K4HCl2Br (P2/m)

K4HCl2Br was modelled from Cs4HCl2Br (P2/m) by replacing Cs by K.

r2SCAN: meta-GGA DFT (our DFT code), gave the structure
HSE06: hybrid DFT (VASP), at the r2SCAN geometry
PBEsol: plane-wave DFT (our DFT code), relaxed for itself
PET-OMAD-S+D3(BJ): machine-learned potential, relaxed for itself

Computing times, on virtual CPUs of a shared AMD EPYC server
Method | k-points | One run
r2SCAN (our DFT code) | 3×5×3 | 26 s on 1 CPU
PBEsol (our DFT code) | 3×5×3 | 26 s on 1 CPU
HSE06 (VASP) | 2×3×2 | not given
PBEsol0 (our DFT code) | 2×3×2 | 31 s on 1 CPU
PET-OMAD-S+D3(BJ) | n/a | under 1 s on 1 CPU
One run is the wall time to compute the 8-atom cell from scratch, at fixed geometry with those k-points, plus any analysis of its bands, orbitals and charges, which differs between methods.

The formation energy's elemental references include the Br2 molecule.

Property | r2SCAN | HSE06 | PBEsol | PET-OMAD-S+D3(BJ)
Band gap (eV) | 4.26 | 4.83 | 3.71 | n/a
Formation energy (eV/atom) | −1.685 | n/a | −1.494 | −1.599
Volume per atom (Å³) | 31.10 | n/a | 30.28 | 28.57
Mean static permittivity | 7.0 | n/a | 7.9 | n/a
Bulk modulus (GPa) | n/a | n/a | 16 | 17
Long-wavelength refractive index | 1.54 | n/a | 1.59 | n/a
Shear modulus (GPa) | n/a | n/a | 9 | 10
Debye temperature from elasticity (K) | n/a | n/a | 221 | 225

In r2SCAN the gap is indirect; the valence edge is mainly H s; the conduction edge is mainly K s. OFR2 in the program VASP has no result, as it failed a test of convergence.

At 0 K, r2SCAN finds no imaginary vibration at the zone centre.

The crystal is monoclinic (P2/m). Its primitive cell in POSCAR format:
K4HCl2Br
1.0
7.6952 0 -0.0001
0 4.4453 0
-2.5612 0 7.2728
H Cl Br K
1 2 1 4
Direct
0 0 0
0.5 0.5 0
0.5 0 0.5
0 0.5 0.5
0.2519 0 0.7645
0.7481 0 0.2355
0.2441 0.5 0.2363
0.7559 0.5 0.7637